Relaxed structures: MoSeTe

Sheets with different numbers of (0001) layers were taken from layered MoSeTe, stacked as in the bulk. Indices refer to the conventional cell of the ordered crystal (R3m). Each sheet stands free in vacuum, and its atoms and in-plane lattice relaxed.

A sheet of MoSeTe (R3m), 5 layers, relaxed in PBE+D3(BJ) (VASP):
15
Lattice="3.3955 0 0 -1.6978 2.9406 0 0 0 42.7805" pbc="T T F"
Se 0 1.96 6.48
Mo 1.698 0.98 8.103
Te 0 1.96 9.97
Se 0 0 13.058
Mo 0 1.96 14.675
Te 0 0 16.543
Se 1.698 0.98 19.641
Mo 0 0 21.26
Te 1.698 0.98 23.127
Se 0 1.96 26.223
Mo 1.698 0.98 27.843
Te 0 1.96 29.71
Se 0 0 32.822
Mo 0 1.96 34.443
Te 0 0 36.315
